Relaxed structures: Al4Hf2ZrC6

In Al4Hf2ZrC6, one Al atom in 16 (site 1 of 2) was replaced by Zn, Ga or Sn. All runs used one cell of 52 atoms, in which the atoms and the lattice relaxed.

Al4Hf2ZrC6 (R-3m), relaxed in r2SCAN:
{"group": "R-3m", "cell": {"a": 3.321, "c": 48.99}, "sites": [["Al", "6c", 0, 0, 0.1479], ["Al", "6c", 0, 0, 0.2317], ["C", "6c", 0, 0, 0.0831], ["C", "6c", 0, 0, 0.1922], ["C", "6c", 0, 0, 0.3052], ["Hf", "6c", 0, 0, 0.3883], ["Zr", "3a", 0, 0, 0]]}

Al4Hf2ZrC6 (R-3m), relaxed in PBEsol:
{"group": "R-3m", "cell": {"a": 3.309, "c": 48.768}, "sites": [["Al", "6c", 0, 0, 0.1477], ["Al", "6c", 0, 0, 0.2322], ["C", "6c", 0, 0, 0.0827], ["C", "6c", 0, 0, 0.1924], ["C", "6c", 0, 0, 0.3054], ["Hf", "6c", 0, 0, 0.3879], ["Zr", "3a", 0, 0, 0]]}

Al4Hf2ZrC6 (R-3m), relaxed in HSE06:
{"group": "R-3m", "cell": {"a": 3.317, "c": 48.927}, "sites": [["Al", "6c", 0, 0, 0.1479], ["Al", "6c", 0, 0, 0.2316], ["C", "6c", 0, 0, 0.0828], ["C", "6c", 0, 0, 0.1922], ["C", "6c", 0, 0, 0.3055], ["Hf", "6c", 0, 0, 0.3883], ["Zr", "3a", 0, 0, 0]]}

Al4Hf2ZrC6 (R-3m), relaxed in HISS:
{"group": "R-3m", "cell": {"a": 3.308, "c": 48.785}, "sites": [["Al", "6c", 0, 0, 0.148], ["Al", "6c", 0, 0, 0.2314], ["C", "6c", 0, 0, 0.0829], ["C", "6c", 0, 0, 0.1922], ["C", "6c", 0, 0, 0.3054], ["Hf", "6c", 0, 0, 0.3884], ["Zr", "3a", 0, 0, 0]]}

Zn substituting for Al (site 1 of 2) in Al4Hf2ZrC6 (R-3m), 1 in 16, relaxed in r2SCAN:
{"group": "R3m", "cell": {"a": 6.649, "c": 49.026}, "sites": [["Al", "3a", 0, 0, 0.1476], ["Al", "3a", 0, 0, 0.2318], ["Al", "3a", 0, 0, 0.8519], ["Al", "9b", 0.0001, 0.5001, 0.852], ["Al", "9b", 0.0006, 0.5003, 0.2319], ["Al", "9b", 0.167, 0.334, 0.4811], ["Al", "9b", 0.168, 0.3361, 0.1013], ["C", "3a", 0, 0, 0.0831], ["C", "3a", 0, 0, 0.1921], ["C", "3a", 0, 0, 0.3054], ["C", "3a", 0, 0, 0.695], ["C", "3a", 0, 0, 0.809], ["C", "3a", 0, 0, 0.9172], ["C", "9b", 0.0005, 0.5002, 0.917], ["C", "9b", 0.0007, 0.5003, 0.3052], ["C", "9b", 0.0009, 0.5004, 0.1924], ["C", "9b", 0.0011, 0.5006, 0.6944], ["C", "9b", 0.0087, 0.5044, 0.0821], ["C", "9b", 0.1669, 0.3338, 0.141], ["Hf", "3a", 0, 0, 0.3882], ["Hf", "3a", 0, 0, 0.612], ["Hf", "9b", 0.0003, 0.5002, 0.6118], ["Hf", "9b", 0.003, 0.5015, 0.3888], ["Zn", "3a", 0, 0, 0.7681], ["Zr", "3a", 0, 0, 0.0005], ["Zr", "9b", 0.0003, 0.5002, 0.0001]]}

Zn substituting for Al (site 1 of 2) in Al4Hf2ZrC6 (R-3m), 1 in 16, relaxed in PBEsol:
{"group": "R3m", "cell": {"a": 6.623, "c": 48.784}, "sites": [["Al", "3a", 0, 0, 0.1479], ["Al", "3a", 0, 0, 0.7678], ["Al", "3a", 0, 0, 0.8526], ["Al", "9b", 0.0006, 0.5003, 0.8525], ["Al", "9b", 0.0023, 0.5012, 0.2325], ["Al", "9b", 0.1667, 0.3334, 0.4811], ["Al", "9b", 0.1669, 0.3338, 0.101], ["C", "3a", 0, 0, 0.0824], ["C", "3a", 0, 0, 0.1914], ["C", "3a", 0, 0, 0.3052], ["C", "3a", 0, 0, 0.6944], ["C", "3a", 0, 0, 0.8077], ["C", "3a", 0, 0, 0.9173], ["C", "9b", 0.0004, 0.5002, 0.1925], ["C", "9b", 0.1669, 0.3337, 0.4159], ["C", "9b", 0.1669, 0.3338, 0.0279], ["C", "9b", 0.167, 0.334, 0.1408], ["C", "9b", 0.1671, 0.3342, 0.639], ["C", "9b", 0.1705, 0.3409, 0.2515], ["Hf", "3a", 0, 0, 0.3877], ["Hf", "3a", 0, 0, 0.6121], ["Hf", "9b", 0.1668, 0.3336, 0.7212], ["Hf", "9b", 0.1681, 0.3362, 0.9448], ["Zn", "3a", 0, 0, 0.2324], ["Zr", "3a", 0, 0, 0.9995], ["Zr", "9b", 0.1668, 0.3335, 0.3332]]}

Zn substituting for Al (site 1 of 2) in Al4Hf2ZrC6 (R-3m), 1 in 16, relaxed in HSE06:
{"group": "R3m", "cell": {"a": 6.643, "c": 48.971}, "sites": [["Al", "3a", 0, 0, 0.1481], ["Al", "3a", 0, 0, 0.7683], ["Al", "3a", 0, 0, 0.8524], ["Al", "9b", 0.0002, 0.5001, 0.1479], ["Al", "9b", 0.0011, 0.5006, 0.8522], ["Al", "9b", 0.0033, 0.5017, 0.232], ["Al", "9b", 0.167, 0.334, 0.1015], ["C", "3a", 0, 0, 0.0825], ["C", "3a", 0, 0, 0.1908], ["C", "3a", 0, 0, 0.3053], ["C", "3a", 0, 0, 0.6944], ["C", "3a", 0, 0, 0.8078], ["C", "3a", 0, 0, 0.9172], ["C", "9b", 0.0007, 0.5003, 0.1924], ["C", "9b", 0.167, 0.3339, 0.416], ["C", "9b", 0.1671, 0.3342, 0.0279], ["C", "9b", 0.1671, 0.3342, 0.1408], ["C", "9b", 0.1673, 0.3346, 0.6393], ["C", "9b", 0.171, 0.3421, 0.2516], ["Hf", "3a", 0, 0, 0.388], ["Hf", "3a", 0, 0, 0.6118], ["Hf", "9b", 0.1669, 0.3337, 0.7215], ["Hf", "9b", 0.1681, 0.3362, 0.9444], ["Zn", "3a", 0, 0, 0.2317], ["Zr", "3a", 0, 0, 0.9994], ["Zr", "9b", 0.1669, 0.3338, 0.3332]]}

Ga substituting for Al (site 1 of 2) in Al4Hf2ZrC6 (R-3m), 1 in 16, relaxed in r2SCAN:
{"group": "R3m", "cell": {"a": 6.646, "c": 49.003}, "sites": [["Al", "3a", 0, 0, 0.1478], ["Al", "3a", 0, 0, 0.2317], ["Al", "3a", 0, 0, 0.8525], ["Al", "9b", 0.0004, 0.5002, 0.2318], ["Al", "9b", 0.0004, 0.5002, 0.8522], ["Al", "9b", 0.0006, 0.5003, 0.1481], ["Al", "9b", 0.167, 0.3341, 0.1016], ["C", "3a", 0, 0, 0.0831], ["C", "3a", 0, 0, 0.1922], ["C", "3a", 0, 0, 0.3052], ["C", "3a", 0, 0, 0.6949], ["C", "3a", 0, 0, 0.8081], ["C", "3a", 0, 0, 0.9169], ["C", "9b", 0.0001, 0.5, 0.9169], ["C", "9b", 0.0001, 0.5001, 0.1922], ["C", "9b", 0.0002, 0.5001, 0.3052], ["C", "9b", 0.0005, 0.5003, 0.6947], ["C", "9b", 0.0045, 0.5023, 0.0827], ["C", "9b", 0.1667, 0.3335, 0.1411], ["Ga", "3a", 0, 0, 0.7681], ["Hf", "3a", 0, 0, 0.3881], ["Hf", "3a", 0, 0, 0.6118], ["Hf", "9b", 0.0001, 0.5, 0.6117], ["Hf", "9b", 0.0005, 0.5002, 0.3883], ["Zr", "3a", 0, 0, 0.0001], ["Zr", "9b", 0.0001, 0.5, 0.9999]]}

Ga substituting for Al (site 1 of 2) in Al4Hf2ZrC6 (R-3m), 1 in 16, relaxed in PBEsol:
{"group": "R3m", "cell": {"a": 6.621, "c": 48.775}, "sites": [["Al", "3a", 0, 0, 0.1476], ["Al", "3a", 0, 0, 0.2322], ["Al", "3a", 0, 0, 0.8528], ["Al", "9b", 0.0003, 0.5002, 0.2322], ["Al", "9b", 0.0004, 0.5002, 0.8524], ["Al", "9b", 0.0005, 0.5002, 0.1479], ["Al", "9b", 0.167, 0.3339, 0.1011], ["C", "3a", 0, 0, 0.0827], ["C", "3a", 0, 0, 0.1924], ["C", "3a", 0, 0, 0.3054], ["C", "3a", 0, 0, 0.6947], ["C", "3a", 0, 0, 0.8078], ["C", "3a", 0, 0, 0.9173], ["C", "9b", 0, 0.5, 0.9173], ["C", "9b", 0.0001, 0.5001, 0.3054], ["C", "9b", 0.0001, 0.5001, 0.1924], ["C", "9b", 0.0004, 0.5002, 0.6945], ["C", "9b", 0.0041, 0.5021, 0.0824], ["C", "9b", 0.1667, 0.3335, 0.1409], ["Ga", "3a", 0, 0, 0.7676], ["Hf", "3a", 0, 0, 0.3877], ["Hf", "3a", 0, 0, 0.6121], ["Hf", "9b", 0, 0.5, 0.6121], ["Hf", "9b", 0.0005, 0.5002, 0.3879], ["Zr", "3a", 0, 0, 0], ["Zr", "9b", 0, 0.5, 0.9999]]}

Ga substituting for Al (site 1 of 2) in Al4Hf2ZrC6 (R-3m), 1 in 16, relaxed in HSE06:
{"group": "R3m", "cell": {"a": 6.638, "c": 48.942}, "sites": [["Al", "3a", 0, 0, 0.1478], ["Al", "3a", 0, 0, 0.2316], ["Al", "3a", 0, 0, 0.8525], ["Al", "9b", 0.0004, 0.5002, 0.8522], ["Al", "9b", 0.0005, 0.5003, 0.1481], ["Al", "9b", 0.0005, 0.5003, 0.2317], ["Al", "9b", 0.1671, 0.3341, 0.1017], ["C", "3a", 0, 0, 0.0829], ["C", "3a", 0, 0, 0.1923], ["C", "3a", 0, 0, 0.3055], ["C", "3a", 0, 0, 0.6947], ["C", "3a", 0, 0, 0.8081], ["C", "3a", 0, 0, 0.9172], ["C", "9b", 0.0001, 0.5001, 0.1923], ["C", "9b", 0.0002, 0.5001, 0.9172], ["C", "9b", 0.0004, 0.5002, 0.3054], ["C", "9b", 0.0006, 0.5003, 0.6944], ["C", "9b", 0.0043, 0.5022, 0.0825], ["C", "9b", 0.1668, 0.3335, 0.1411], ["Ga", "3a", 0, 0, 0.7683], ["Hf", "3a", 0, 0, 0.3881], ["Hf", "3a", 0, 0, 0.6118], ["Hf", "9b", 0.0002, 0.5001, 0.6117], ["Hf", "9b", 0.0005, 0.5003, 0.3883], ["Zr", "3a", 0, 0, 0.0001], ["Zr", "9b", 0.0002, 0.5001, 0.9999]]}

Sn substituting for Al (site 1 of 2) in Al4Hf2ZrC6 (R-3m), 1 in 16, relaxed in r2SCAN:
{"group": "R3m", "cell": {"a": 6.655, "c": 49.319}, "sites": [["Al", "3a", 0, 0, 0.1482], ["Al", "3a", 0, 0, 0.2319], ["Al", "3a", 0, 0, 0.8539], ["Al", "9b", 0.0012, 0.5006, 0.232], ["Al", "9b", 0.0019, 0.501, 0.8531], ["Al", "9b", 0.0054, 0.5027, 0.1496], ["Al", "9b", 0.1671, 0.3342, 0.1016], ["C", "3a", 0, 0, 0.0826], ["C", "3a", 0, 0, 0.1926], ["C", "3a", 0, 0, 0.3049], ["C", "3a", 0, 0, 0.6945], ["C", "3a", 0, 0, 0.8104], ["C", "3a", 0, 0, 0.9167], ["C", "9b", 0, 0.5, 0.9169], ["C", "9b", 0.0001, 0.5, 0.3048], ["C", "9b", 0.0001, 0.5, 0.8078], ["C", "9b", 0.0008, 0.5004, 0.6942], ["C", "9b", 0.0011, 0.5005, 0.1927], ["C", "9b", 0.0112, 0.5056, 0.0822], ["Hf", "3a", 0, 0, 0.3871], ["Hf", "3a", 0, 0, 0.6117], ["Hf", "9b", 0.1667, 0.3335, 0.9449], ["Hf", "9b", 0.1684, 0.3368, 0.7202], ["Sn", "3a", 0, 0, 0.7687], ["Zr", "3a", 0, 0, 0.9992], ["Zr", "9b", 0.1667, 0.3335, 0.3327]]}

Sn substituting for Al (site 1 of 2) in Al4Hf2ZrC6 (R-3m), 1 in 16, relaxed in PBEsol:
{"group": "R3m", "cell": {"a": 6.631, "c": 49.084}, "sites": [["Al", "3a", 0, 0, 0.148], ["Al", "3a", 0, 0, 0.2324], ["Al", "3a", 0, 0, 0.8542], ["Al", "9b", 0.0013, 0.5006, 0.2325], ["Al", "9b", 0.0019, 0.5009, 0.8534], ["Al", "9b", 0.0053, 0.5027, 0.1494], ["Al", "9b", 0.167, 0.3339, 0.1011], ["C", "3a", 0, 0, 0.0822], ["C", "3a", 0, 0, 0.1928], ["C", "3a", 0, 0, 0.305], ["C", "3a", 0, 0, 0.6942], ["C", "3a", 0, 0, 0.8103], ["C", "3a", 0, 0, 0.9171], ["C", "9b", 0, 0.5, 0.9173], ["C", "9b", 0.0001, 0.5, 0.305], ["C", "9b", 0.0001, 0.5001, 0.8076], ["C", "9b", 0.0008, 0.5004, 0.694], ["C", "9b", 0.0012, 0.5006, 0.1928], ["C", "9b", 0.0109, 0.5054, 0.0817], ["Hf", "3a", 0, 0, 0.3867], ["Hf", "3a", 0, 0, 0.612], ["Hf", "9b", 0.1667, 0.3335, 0.9453], ["Hf", "9b", 0.1683, 0.3365, 0.7199], ["Sn", "3a", 0, 0, 0.7684], ["Zr", "3a", 0, 0, 0.9992], ["Zr", "9b", 0.1667, 0.3335, 0.3327]]}

Sn substituting for Al (site 1 of 2) in Al4Hf2ZrC6 (R-3m), 1 in 16, relaxed in HSE06:
{"group": "R3m", "cell": {"a": 6.644, "c": 49.263}, "sites": [["Al", "3a", 0, 0, 0.1481], ["Al", "3a", 0, 0, 0.2319], ["Al", "3a", 0, 0, 0.8539], ["Al", "9b", 0.0012, 0.5006, 0.232], ["Al", "9b", 0.0019, 0.501, 0.8531], ["Al", "9b", 0.0053, 0.5027, 0.1495], ["Al", "9b", 0.1671, 0.3341, 0.1016], ["C", "3a", 0, 0, 0.0825], ["C", "3a", 0, 0, 0.1926], ["C", "3a", 0, 0, 0.3051], ["C", "3a", 0, 0, 0.6943], ["C", "3a", 0, 0, 0.8103], ["C", "3a", 0, 0, 0.9169], ["C", "9b", 0, 0.5, 0.917], ["C", "9b", 0.0001, 0.5, 0.3051], ["C", "9b", 0.0001, 0.5001, 0.8077], ["C", "9b", 0.0007, 0.5003, 0.694], ["C", "9b", 0.0011, 0.5005, 0.1927], ["C", "9b", 0.0102, 0.5051, 0.0821], ["Hf", "3a", 0, 0, 0.3871], ["Hf", "3a", 0, 0, 0.6117], ["Hf", "9b", 0.1667, 0.3335, 0.9449], ["Hf", "9b", 0.1683, 0.3367, 0.7202], ["Sn", "3a", 0, 0, 0.7687], ["Zr", "3a", 0, 0, 0.9992], ["Zr", "9b", 0.1667, 0.3334, 0.3327]]}

Sn substituting for Al (site 1 of 2) in Al4Hf2ZrC6 (R-3m), 1 in 16, relaxed in HISS:
{"group": "R3m", "cell": {"a": 6.625, "c": 49.101}, "sites": [["Al", "3a", 0, 0, 0.1482], ["Al", "3a", 0, 0, 0.2318], ["Al", "3a", 0, 0, 0.8537], ["Al", "9b", 0.0012, 0.5006, 0.2318], ["Al", "9b", 0.0019, 0.501, 0.8529], ["Al", "9b", 0.0052, 0.5026, 0.1496], ["Al", "9b", 0.1671, 0.3341, 0.1017], ["C", "3a", 0, 0, 0.0826], ["C", "3a", 0, 0, 0.1926], ["C", "3a", 0, 0, 0.3051], ["C", "3a", 0, 0, 0.6944], ["C", "3a", 0, 0, 0.8102], ["C", "3a", 0, 0, 0.9168], ["C", "9b", 0.0001, 0.5, 0.3051], ["C", "9b", 0.0001, 0.5, 0.8078], ["C", "9b", 0.0006, 0.5003, 0.6941], ["C", "9b", 0.001, 0.5005, 0.1926], ["C", "9b", 0.0096, 0.5048, 0.0823], ["C", "9b", 0.1667, 0.3333, 0.2503], ["Hf", "3a", 0, 0, 0.3873], ["Hf", "3a", 0, 0, 0.6115], ["Hf", "9b", 0.1667, 0.3334, 0.9448], ["Hf", "9b", 0.1684, 0.3368, 0.7204], ["Sn", "3a", 0, 0, 0.7688], ["Zr", "3a", 0, 0, 0.9992], ["Zr", "9b", 0.1667, 0.3334, 0.3327]]}
